Computed properties of Nb4MoSi3C8 (P3m1)

This crystal was modelled from Ta4MoSi3C8 (P3m1; itself made from SiC by substitution) by replacing Ta by Nb.

Method
We optimised the atoms and lattice with plane-wave PBEsol in VASP, keeping the symmetry. We then ran the hybrid HSE06 (VASP) on the result. For comparison we relaxed it with the machine-learned potential PET-OMat-S.

Computing times, on virtual CPUs of a shared Intel Xeon server
Method | k-points | One run
PBEsol (VASP) | 11×11×2 | 2.7 min on 4 CPUs
r2SCAN (VASP) | 11×11×2 | 83 s on 16 CPUs
HSE06 (VASP) | 10×10×2 | 35 min on 16 CPUs
PET-OMat-S | n/a | under 1 s on 1 CPU
One run is the wall time to compute the 16-atom cell from scratch, at fixed geometry with those k-points, plus any analysis of its bands, orbitals and charges, which differs between methods. HSE06 (VASP) takes its exact exchange from every second k-point along each axis.

The formation energy's elemental references include diamond-cubic C. HSE06 tends to make a metal's bands too wide and its moments too large, so a GGA is often nearer to measurement. The density of states is a broadened average over interpolated bands, and can be 20% or more from the value at the Fermi level itself.

Structure
Trigonal, P3m1 (No. 156), with a = 3.202 Å, c = 22.351 Å
C 1a (0, 0, 0.3641), 1c (2/3, 1/3, 0.1180), 1b (1/3, 2/3, 0.2534), 1b (1/3, 2/3, 0.0066), 1a (0, 0, 0.8748), 1c (2/3, 1/3, 0.6305), 1b (1/3, 2/3, 0.7636), 1b (1/3, 2/3, 0.4988)
Si 1b (1/3, 2/3, 0.3405), 1b (1/3, 2/3, 0.0935), 1b (1/3, 2/3, 0.8492)
Mo 1a (0, 0, 0.9687)
Nb 1a (0, 0, 0.4617), 1c (2/3, 1/3, 0.2142), 1c (2/3, 1/3, 0.7217), 1b (1/3, 2/3, 0.5926)

Properties
Formation energy (eV/atom): PBEsol gives 0.164, PET-OMat-S gives 0.178
Volume per atom (Å³): PBEsol gives 12.40, PET-OMat-S gives 12.76
Bulk modulus (GPa): PET-OMat-S gives 187
Density of states within 0.4 eV of E_F (states/eV per atom): PBEsol gives 0.46, HSE06 gives 0.33

It has no band gap in PBEsol, and the states at the Fermi level are mainly Nb d and Mo d. It has none in HSE06 either.

Stability
At 0 K, PET-OMat-S finds no imaginary vibration in a supercell of 64 atoms. In PBEsol it is unstable against its elements.